Relaxed structures: W2MoSi6

In W2MoSi6, a fraction x of the Si atoms was replaced by Ge. Every composition used one cell of 9 atoms with 6 of these sites, and the atoms and the lattice relaxed.

W2MoSi3Ge3 (C2), relaxed in LDA (Quantum ESPRESSO):
{"group": "C2", "cell": {"a": 4.647, "b": 8.057, "c": 6.638, "beta": 90.05}, "sites": [["Ge", "2b", 0, 0.837, 0.5], ["Ge", "4c", 0.2471, 0.0818, 0.1674], ["Mo", "2b", 0, 0.4985, 0.5], ["Si", "2b", 0, 0.1664, 0.5], ["Si", "4c", 0.2491, 0.4167, 0.1672], ["W", "4c", 0.2475, 0.2506, 0.833]]}

W2MoSiGe5 (C2), relaxed in LDA (Quantum ESPRESSO):
{"group": "C2", "cell": {"a": 4.716, "b": 8.194, "c": 6.679, "beta": 90.19}, "sites": [["Ge", "2b", 0, 0.8359, 0.5], ["Ge", "4c", 0.2485, 0.0843, 0.1715], ["Ge", "4c", 0.2499, 0.9171, 0.8341], ["Mo", "2b", 0, 0.4991, 0.5], ["Si", "2b", 0, 0.1667, 0.5], ["W", "4c", 0.2469, 0.2478, 0.8302]]}

W2MoGe6 (C222), relaxed in LDA (Quantum ESPRESSO):
{"group": "C222", "cell": {"a": 4.749, "b": 8.241, "c": 6.709}, "sites": [["Ge", "4h", 0, 0.1658, 0.5], ["Ge", "8l", 0.2495, 0.417, 0.1673], ["Mo", "2c", 0, 0.5, 0.5], ["W", "4k", 0.25, 0.25, 0.8332]]}
